Crystal record: La4Rh4InGa (C2/m)

La4Rh4InGa was built from La2Rh2Ga (Cmce) by replacing 50% of the Ga by In in an ordered pattern.

How was it computed?
The geometry is from r2SCAN (VASP, 450 eV cutoff) under symmetry constraints. Values from PBEsol (VASP) and the machine-learned potential SevenNet-l3i5 follow a separate relaxation.

Computing times, on virtual CPUs of a shared AMD EPYC server
Method | k-points | One run
r2SCAN (VASP) | 6×6×4 | not given
r2SCAN (GPAW) | 6×6×4 | 42 min on 8 CPUs
PBEsol (VASP) | 6×6×4 | not given
SevenNet-l3i5 | n/a | under 1 s on 1 CPU
One run is the wall time to compute the 10-atom cell from scratch, at fixed geometry with those k-points, plus any analysis of its bands, orbitals and charges, which differs between methods.

The density of states is a broadened average over interpolated bands, and can be 20% or more from the value at the Fermi level itself.

What does the calculation predict?
Property | r2SCAN | PBEsol | SevenNet-l3i5
Formation energy (eV/atom) | −0.818 | −0.720 | −0.795
Volume per atom (Å³) | 22.74 | 21.91 | 23.06
Bulk modulus (GPa) | n/a | n/a | 77
Density of states within 0.4 eV of E_F (states/eV per atom) | 0.70 | 0.75 | n/a

It has no band gap in r2SCAN, and the states at the Fermi level are mainly Rh d and La d.

What is known of its stability?
At 0 K, SevenNet-l3i5 finds no imaginary vibration in a supercell of 80 atoms.

Where are the atoms?
The crystal is monoclinic (C2/m). Its primitive cell in extended XYZ format, in Å:
10
Lattice="3.0108 -4.8809 0.0124 3.0108 4.8809 -0.0124 0 -0.0133 7.7365" pbc="T T T"
In 3.011 -0.007 3.868
Ga 0 0 0
Rh 1.5 -0.986 5.965
Rh 4.522 0.972 1.771
Rh 1.5 0.972 1.771
Rh 4.522 -0.986 5.965
La 3.011 1.568 6.899
La 3.011 -1.581 0.837
La 3.011 3.308 3.145
La 3.011 -3.321 4.591